Relaxed structures: Nb2RhCo

One point defect at a time was put into Nb2RhCo: Co vacancy; Nb-on-Co antisite; Nb vacancy. The perfect cell has 32 atoms. Its lattice was held, and the atoms relaxed.

Nb2RhCo (P4/mmm), relaxed in PBEsol:
{"group": "P4/mmm", "cell": {"a": 2.794, "c": 7.412}, "sites": [["Co", "1c", 0.5, 0.5, 0], ["Nb", "2g", 0, 0, 0.2364], ["Rh", "1d", 0.5, 0.5, 0.5]]}

A neutral Co vacancy in Nb2RhCo (P4/mmm), 32-atom cell, relaxed in r2SCAN:
{"group": "I4/mmm", "cell": {"a": 7.947, "c": 14.934}, "sites": [["Co", "2b", 0, 0, 0.5], ["Co", "4c", 0, 0.5, 0], ["Co", "8h", 0.2431, 0.2431, 0.5], ["Nb", "16n", 0, 0.2481, 0.3796], ["Nb", "16n", 0, 0.2514, 0.1141], ["Rh", "4d", 0, 0.5, 0.25], ["Rh", "4e", 0, 0, 0.2418], ["Rh", "8f", 0.25, 0.25, 0.25]]}

A neutral Co vacancy in Nb2RhCo (P4/mmm), 32-atom cell, relaxed in PBEsol:
{"group": "I4/mmm", "cell": {"a": 7.902, "c": 14.824}, "sites": [["Co", "2b", 0, 0, 0.5], ["Co", "4c", 0, 0.5, 0], ["Co", "8h", 0.2416, 0.2416, 0.5], ["Nb", "16n", 0, 0.2478, 0.1138], ["Nb", "16n", 0, 0.2511, 0.3799], ["Rh", "4d", 0, 0.5, 0.25], ["Rh", "4e", 0, 0, 0.2463], ["Rh", "8f", 0.25, 0.25, 0.25]]}

A neutral Nb-on-Co antisite in Nb2RhCo (P4/mmm), 32-atom cell, relaxed in r2SCAN:
{"group": "I4/mmm", "cell": {"a": 7.947, "c": 14.934}, "sites": [["Co", "2b", 0, 0, 0.5], ["Co", "4c", 0, 0.5, 0], ["Co", "8h", 0.2444, 0.2444, 0.5], ["Nb", "2a", 0, 0, 0], ["Nb", "16n", 0, 0.2383, 0.3809], ["Nb", "16n", 0, 0.2675, 0.1208], ["Rh", "4d", 0, 0.5, 0.25], ["Rh", "4e", 0, 0, 0.2323], ["Rh", "8f", 0.25, 0.25, 0.25]]}

A neutral Nb-on-Co antisite in Nb2RhCo (P4/mmm), 32-atom cell, relaxed in PBEsol:
{"group": "I4/mmm", "cell": {"a": 7.902, "c": 14.824}, "sites": [["Co", "2b", 0, 0, 0.5], ["Co", "4c", 0, 0.5, 0], ["Co", "8h", 0.2438, 0.2438, 0.5], ["Nb", "2a", 0, 0, 0], ["Nb", "16n", 0, 0.2398, 0.3812], ["Nb", "16n", 0, 0.2657, 0.1206], ["Rh", "4d", 0, 0.5, 0.25], ["Rh", "4e", 0, 0, 0.235], ["Rh", "8f", 0.25, 0.25, 0.25]]}

A neutral Nb vacancy in Nb2RhCo (P4/mmm), 32-atom cell, relaxed in r2SCAN:
{"group": "I4mm", "cell": {"a": 7.947, "c": 14.934}, "sites": [["Co", "8d", 0, 0.2467, 0.513], ["Co", "8d", 0, 0.2471, 0.9978], ["Nb", "2a", 0, 0, 0.3881], ["Nb", "2a", 0, 0, 0.6201], ["Nb", "2a", 0, 0, 0.875], ["Nb", "4b", 0, 0.5, 0.1182], ["Nb", "4b", 0, 0.5, 0.3803], ["Nb", "8c", 0.2176, 0.2176, 0.1176], ["Nb", "8c", 0.2486, 0.2486, 0.8813], ["Rh", "8d", 0, 0.2466, 0.2527], ["Rh", "8d", 0, 0.2504, 0.7378]]}

A neutral Nb vacancy in Nb2RhCo (P4/mmm), 32-atom cell, relaxed in PBEsol:
{"group": "I4mm", "cell": {"a": 7.902, "c": 14.824}, "sites": [["Co", "8d", 0, 0.2452, 0.9973], ["Co", "8d", 0, 0.2465, 0.512], ["Nb", "2a", 0, 0, 0.3877], ["Nb", "2a", 0, 0, 0.6198], ["Nb", "2a", 0, 0, 0.8742], ["Nb", "4b", 0, 0.5, 0.1178], ["Nb", "4b", 0, 0.5, 0.3809], ["Nb", "8c", 0.2189, 0.2189, 0.1176], ["Nb", "8c", 0.2492, 0.2492, 0.8815], ["Rh", "8d", 0, 0.2471, 0.2529], ["Rh", "8d", 0, 0.2505, 0.7394]]}
